Relaxed structures: Na2CoS2

In Na2CoS2, every Co atom was replaced by Mn or Ni. Each began in the structure of Na2CoS2, and the atoms and the lattice relaxed within its symmetry.

Na2CoS2 (Ibam), spin-polarized, relaxed in PBEsol:
{"group": "Ibam", "cell": {"a": 6.193, "b": 11.355, "c": 5.475}, "sites": [["Co", "4a", 0, 0, 0.25], ["Na", "8j", 0.1632, 0.3553, 0.5], ["S", "8j", 0.206, 0.11, 0.5]]}

Na2CoS2 (Ibam), spin-polarized, relaxed in r2SCAN:
{"group": "Ibam", "cell": {"a": 6.418, "b": 11.184, "c": 5.663}, "sites": [["Co", "4a", 0, 0, 0.25], ["Na", "8j", 0.1525, 0.3565, 0.5], ["S", "8j", 0.2133, 0.1096, 0.5]]}

Na2CoS2 (Ibam), spin-polarized, relaxed in HSE06 (doubtful: it relaxed to a cell whose proportions differ from the given one's by over 8%):
{"group": "Ibam", "cell": {"a": 6.512, "b": 11.038, "c": 5.872}, "sites": [["Co", "4a", 0, 0, 0.25], ["Na", "8j", 0.1448, 0.3563, 0.5], ["S", "8j", 0.2139, 0.1084, 0.5]]}

Na2CoS2 (Ibam), spin-polarized, relaxed in HISS (doubtful: it relaxed to a cell whose proportions differ from the given one's by over 8%):
{"group": "Ibam", "cell": {"a": 6.514, "b": 10.981, "c": 5.905}, "sites": [["Co", "4a", 0, 0, 0.25], ["Na", "8j", 0.142, 0.3559, 0.5], ["S", "8j", 0.2136, 0.1081, 0.5]]}

Na2MnS2 (Ibam), spin-polarized, not the ground state, relaxed in r2SCAN:
{"group": "Ibam", "cell": {"a": 6.625, "b": 11.018, "c": 6.017}, "sites": [["Mn", "4a", 0, 0, 0.25], ["Na", "8j", 0.141, 0.3562, 0.5], ["S", "8j", 0.2212, 0.1102, 0.5]]}

Na2MnS2 (Ibam), spin-polarized, not the ground state, relaxed in HSE06:
{"group": "Ibam", "cell": {"a": 6.704, "b": 10.907, "c": 6.142}, "sites": [["Mn", "4a", 0, 0, 0.25], ["Na", "8j", 0.1353, 0.3562, 0.5], ["S", "8j", 0.2209, 0.1092, 0.5]]}

Na2MnS2 (Ibam), spin-polarized, not the ground state, relaxed in HISS:
{"group": "Ibam", "cell": {"a": 6.721, "b": 10.845, "c": 6.168}, "sites": [["Mn", "4a", 0, 0, 0.25], ["Na", "8j", 0.1326, 0.356, 0.5], ["S", "8j", 0.221, 0.1089, 0.5]]}

Na2NiS2 (Ibam), spin-polarized, not the ground state, relaxed in r2SCAN (doubtful):
{"group": "Ibam", "cell": {"a": 6.194, "b": 11.306, "c": 5.6}, "sites": [["Na", "8j", 0.163, 0.3568, 0.5], ["Ni", "4a", 0, 0, 0.25], ["S", "8j", 0.206, 0.1103, 0.5]]}

Na2NiS2 (Ibam), spin-polarized, not the ground state, relaxed in HISS (doubtful):
{"group": "Ibam", "cell": {"a": 6.114, "b": 11.016, "c": 6.316}, "sites": [["Na", "8j", 0.1548, 0.3548, 0.5], ["Ni", "4a", 0, 0, 0.25], ["S", "8j", 0.2009, 0.1053, 0.5]]}

Na2MnS2 (Ibam), held on the lattice of Na2CoS2, spin-polarized, relaxed in PBEsol:
{"group": "Ibam", "cell": {"a": 6.193, "b": 11.355, "c": 5.475}, "sites": [["Mn", "4a", 0, 0, 0.25], ["Na", "8j", 0.1562, 0.3524, 0.5], ["S", "8j", 0.223, 0.1155, 0.5]]}

Na2MnS2 (Ibam), held on the lattice of Na2CoS2, spin-polarized, relaxed in r2SCAN:
{"group": "Ibam", "cell": {"a": 6.418, "b": 11.182, "c": 5.662}, "sites": [["Mn", "4a", 0, 0, 0.25], ["Na", "8j", 0.1483, 0.3551, 0.5], ["S", "8j", 0.2253, 0.1145, 0.5]]}

Na2MnS2 (Ibam), held on the lattice of Na2CoS2, spin-polarized, relaxed in HSE06 (doubtful: it relaxed to a cell whose proportions differ from the given one's by over 8%):
{"group": "Ibam", "cell": {"a": 6.513, "b": 11.03, "c": 5.874}, "sites": [["Mn", "4a", 0, 0, 0.25], ["Na", "8j", 0.1423, 0.356, 0.5], ["S", "8j", 0.2245, 0.1128, 0.5]]}

Na2MnS2 (Ibam), held on the lattice of Na2CoS2, spin-polarized, relaxed in HISS (doubtful: it relaxed to a cell whose proportions differ from the given one's by over 8%):
{"group": "Ibam", "cell": {"a": 6.513, "b": 10.979, "c": 5.908}, "sites": [["Mn", "4a", 0, 0, 0.25], ["Na", "8j", 0.1403, 0.3556, 0.5], ["S", "8j", 0.2243, 0.1126, 0.5]]}
